Relaxed structures: Sr6RhPt

One point defect at a time was put into Sr6RhPt: Rh vacancy; Pt vacancy; Pt interstitial. The perfect cell has 32 atoms. Its lattice was held, and the atoms relaxed.

A neutral Rh vacancy in Sr6RhPt (P-31c), 32-atom cell, relaxed in r2SCAN:
{"group": "P-3", "cell": {"a": 7.365, "c": 28.392}, "sites": [["Pt", "2d", "1/3", "2/3", 0.1265], ["Pt", "2d", "1/3", "2/3", 0.6245], ["Rh", "1b", 0, 0, 0.5], ["Rh", "2c", 0, 0, 0.2513], ["Sr", "6g", 0.0089, 0.6797, 0.1894], ["Sr", "6g", 0.0094, 0.3444, 0.0646], ["Sr", "6g", 0.0104, 0.6781, 0.6877], ["Sr", "6g", 0.0106, 0.3321, 0.5613]]}

A neutral Rh vacancy in Sr6RhPt (P-31c), 32-atom cell, relaxed in PBEsol:
{"group": "P-3", "cell": {"a": 7.236, "c": 27.91}, "sites": [["Pt", "2d", "1/3", "2/3", 0.1259], ["Pt", "2d", "1/3", "2/3", 0.6247], ["Rh", "1b", 0, 0, 0.5], ["Rh", "2c", 0, 0, 0.2509], ["Sr", "6g", 0.0056, 0.6766, 0.189], ["Sr", "6g", 0.0072, 0.342, 0.0642], ["Sr", "6g", 0.0072, 0.6754, 0.6879], ["Sr", "6g", 0.0073, 0.3316, 0.5614]]}

A neutral Pt vacancy in Sr6RhPt (P-31c), 32-atom cell, relaxed in r2SCAN:
{"group": "P312", "cell": {"a": 7.365, "c": 28.392}, "sites": [["Pt", "1d", "1/3", "2/3", 0.5], ["Pt", "2i", "2/3", "1/3", 0.2504], ["Rh", "2g", 0, 0, 0.1249], ["Rh", "2g", 0, 0, 0.3753], ["Sr", "6l", 0.0007, 0.3219, 0.9348], ["Sr", "6l", 0.0113, 0.3321, 0.4366], ["Sr", "6l", 0.3314, 0.0109, 0.6864], ["Sr", "6l", 0.3328, 0.0099, 0.1869]]}

A neutral Pt vacancy in Sr6RhPt (P-31c), 32-atom cell, relaxed in PBEsol:
{"group": "P312", "cell": {"a": 7.236, "c": 27.91}, "sites": [["Pt", "1d", "1/3", "2/3", 0.5], ["Pt", "2i", "2/3", "1/3", 0.2498], ["Rh", "2g", 0, 0, 0.1237], ["Rh", "2g", 0, 0, 0.375], ["Sr", "6l", 0.0004, 0.3242, 0.9354], ["Sr", "6l", 0.0082, 0.3316, 0.4365], ["Sr", "6l", 0.3309, 0.0079, 0.6868], ["Sr", "6l", 0.3322, 0.0071, 0.1863]]}

A neutral Pt interstitial in Sr6RhPt (P-31c), 32-atom cell, relaxed in r2SCAN:
{"group": "P312", "cell": {"a": 7.365, "c": 28.392}, "sites": [["Pt", "1c", "1/3", "2/3", 0], ["Pt", "1d", "1/3", "2/3", 0.5], ["Pt", "1e", "2/3", "1/3", 0], ["Pt", "2i", "2/3", "1/3", 0.2493], ["Rh", "2g", 0, 0, 0.1251], ["Rh", "2g", 0, 0, 0.3747], ["Sr", "6l", 0.0001, 0.331, 0.9387], ["Sr", "6l", 0.011, 0.3317, 0.4364], ["Sr", "6l", 0.3301, 0.0112, 0.1859], ["Sr", "6l", 0.3322, 0.0119, 0.6869]]}

A neutral Pt interstitial in Sr6RhPt (P-31c), 32-atom cell, relaxed in PBEsol:
{"group": "P312", "cell": {"a": 7.236, "c": 27.91}, "sites": [["Pt", "1c", "1/3", "2/3", 0], ["Pt", "1d", "1/3", "2/3", 0.5], ["Pt", "1e", "2/3", "1/3", 0], ["Pt", "2i", "2/3", "1/3", 0.2497], ["Rh", "2g", 0, 0, 0.1262], ["Rh", "2g", 0, 0, 0.3749], ["Sr", "6l", 0.0074, 0.3312, 0.4365], ["Sr", "6l", 0.3301, 0.0077, 0.1864], ["Sr", "6l", 0.3308, 0.0001, 0.9383], ["Sr", "6l", 0.3317, 0.0085, 0.6867]]}
